Tetragonal Ba4TiSn3S12 from first principles

Ba4TiSn3S12 was derived from BaTiO3 (P4mm) by replacing O by S, then replacing 75% of the Ti by Sn in an ordered pattern.

The geometry is from r2SCAN (VASP, 520 eV cutoff) under symmetry constraints. Values from PBEsol (VASP) and the machine-learned potential SevenNet-l3i5 follow a separate relaxation.

Computing times, on virtual CPUs of a shared Intel Xeon server
Method | k-points | One run
r2SCAN (VASP) | 5×5×5 | 5.7 min on 16 CPUs
PBEsol (VASP) | 5×5×5 | 3.3 min on 12 CPUs
TASK (VASP) | 5×5×5 | 41 min on 8 CPUs
HSE06 (VASP) | 3×3×3 | 43 min on 16 CPUs
SevenNet-l3i5 | n/a | under 1 s on 1 CPU
One run is the wall time to compute the 20-atom cell from scratch, at fixed geometry with those k-points, plus any analysis of its bands, orbitals and charges, which differs between methods.

The cell's proportions changed by 24% as it relaxed. A machine-learned potential finds that this structure, once disturbed, distorts and gains at least 47 meV per atom. The formation energy's elemental references include the S8 molecule.

{"space_group": "I4mm (No. 107)", "abc_angstrom": [9.501, 9.501, 11.949], "angles": [90, 90, 90], "sites": [["S", "4b", 0, 0.5, 0.2343], ["S", "2a", 0, 0, 0.2323], ["S", "2a", 0, 0, 0.72], ["S", "8d", 0, 0.243, 0.4739], ["S", "8d", 0, 0.2514, 0.9609], ["Sn", "4b", 0, 0.5, 0.036], ["Sn", "2a", 0, 0, 0.0339], ["Ti", "2a", 0, 0, 0.536], ["Ba", "8c", 0.2458, 0.2458, 0.288]]}

Ba has 8 S at 3.18 to 3.51 Å; Ti has 5 S at 2.20 to 2.43 Å; Sn has 5 S at 2.37 to 2.55 Å.

Formation energy (eV/atom): r2SCAN gives −1.368, PBEsol gives −1.201, SevenNet-l3i5 gives −1.170
Volume per atom (Å³): r2SCAN gives 26.97, PBEsol gives 25.95, SevenNet-l3i5 gives 27.55

It has no band gap in r2SCAN.

At 0 K, SevenNet-l3i5 finds it unstable against strain.